Trigonal Sn2AsTe from first principles

The starting structure is a calculated one from the Alexandria database (agm001939665).

Method
PBEsol: plane-wave DFT (our DFT code), gave the structure
MACE-MPA-0: machine-learned potential, relaxed for itself

Computing times, on virtual CPUs of a shared Intel Xeon server
Method | k-points | One run
PBEsol (our DFT code) | 11×11×11 | 58 s on 1 CPU
r2SCAN (our DFT code) | 11×11×11 | 1.7 min on 1 CPU
SCAN+rVV10 (VASP) | 11×11×11 | not given
HSE06 (our DFT code) | 9×9×9 | 50 s on 8 CPUs
HISS (our DFT code) | 9×9×9 | 53 s on 8 CPUs
MACE-MPA-0 | n/a | under 1 s on 1 CPU
One run is the wall time to compute the 4-atom cell from scratch, at fixed geometry with those k-points, plus any analysis of its bands, orbitals and charges, which differs between methods.

PBEsol: This metal's shear constants change too much with the k-mesh or smearing to give. The plasma energy is the unscreened one, from the bands' slopes on the Fermi surface, which was sampled on a fine grid of its own, and not on the k-mesh. It is not the plasmon's energy, which is shifted by transitions between bands. Among metals that have been measured, Drude fits to optical data mostly come within 10% of such values for simple and noble metals. They are up to about 40% lower for transition metals and their compounds, and lower still for strongly correlated ones. The mean over directions is a root mean square. The resistivity is only the part that phonons cause in a perfect, ordered crystal, by the Boltzmann equation with harmonic phonons and no thermal expansion. In tests, half of 74 compounds measured 1.1 to 2 times r2SCAN's value, or 1.2 to 2.1 times PBEsol's, in part from their defects. A quarter measured more, carbides often several times as much, and a few about a third less than was computed. With a mean free path under about 3 nm a real metal's resistivity begins to saturate. That is left out, and may be why PBEsol puts titanium's and vanadium's about 25% high. Vanadium's is 60% high in r2SCAN, which makes its coupling too strong. The mean over directions is the inverse of the mean conductivity, and is near a polycrystal's value.

Structure
The crystal is trigonal (R-3m). Its primitive cell in POSCAR format:
Sn2AsTe
1.0
-4.1989 0 0
2.0994 -3.6364 0
2.0994 1.2121 7.0142
As Sn Te
1 2 1
Direct
0 0 0
0.5189 0.2595 0.7784
0.4811 0.7405 0.2216
0 0.5 0.5

Stability
At 0 K, PBEsol finds no imaginary vibration in a supercell of 256 atoms.

Properties
Property | PBEsol | MACE-MPA-0
Formation energy (eV/atom) | −0.165 | −0.168
Volume per atom (Å³) | 26.77 | 27.96
Resistivity from phonons at 300 K (mean over directions), in μΩ cm | 25.7 | n/a
Drude plasma energy (mean over directions), in eV | 6.83 | n/a

It has no band gap in PBEsol, and the states at the Fermi level are mainly As p, Te p and Sn s. It has none in HSE06 or HISS either. r2SCAN in our DFT code disagrees on the resistivity from phonons at 300 K (mean over directions), giving 42.3 μΩ cm.